Computed properties of LiAgB2C2 (Imm2)

The starting structure is that of LiBC (P6_3/mmc), with 1/2 of the Li replaced by Ag in one ordered arrangement.

We optimised the atoms and lattice with plane-wave PBEsol in VASP, keeping the symmetry. For comparison we relaxed it with the machine-learned potential PET-OMAD-S.

Computing times, on virtual CPUs of a shared server
Method | k-points | One run
PBEsol (VASP) | 10×10×10 | 3.4 min on 2 CPUs
SCAN (VASP) | 10×10×10 | 6.2 min on 4 CPUs
PET-OMAD-S | n/a | under 1 s on 1 CPU
One run is the wall time to compute the 12-atom cell from scratch, at fixed geometry with those k-points, plus any analysis of its bands, orbitals and charges, which differs between methods.

A machine-learned potential finds that this structure, once disturbed, distorts and gains at least 23 meV per atom. The density of states is a broadened average over interpolated bands, and can be 20% or more from the value at the Fermi level itself. The orbitals' densities at the program's own Fermi level add up to more than the PBEsol density of states. Two such values in three are over 10% too low, and some by half. The formation energy's elemental references include diamond-cubic C.

{"space_group": "Imm2 (No. 44)", "abc_angstrom": [2.772, 15.972, 4.813], "angles": [90, 90, 90], "sites": [["Li", "4d", 0, 0.1264, 0.9969], ["B", "2b", 0, 0.5, 0.3186], ["B", "4d", 0, 0.2496, 0.6876], ["B", "2a", 0, 0, 0.3141], ["C", "4d", 0, 0.2529, 0.3547], ["C", "2a", 0, 0, 0.6512], ["C", "2b", 0.5, 0, 0.1477], ["Ag", "4d", 0, 0.3756, 0.995]]}

At 0 K, PET-OMAD-S finds it unstable, with imaginary vibration at the zone centre (down to 116i cm⁻¹). In PBEsol it is unstable against its elements.

Property | PBEsol | PET-OMAD-S
Formation energy (eV/atom) | 0.042 | 0.039
Volume per atom (Å³) | 8.88 | 9.00
Density of states within 0.4 eV of E_F (states/eV per atom) | 0.07 | n/a

It has no band gap in PBEsol, and the states at the Fermi level are mainly C p and Ag d.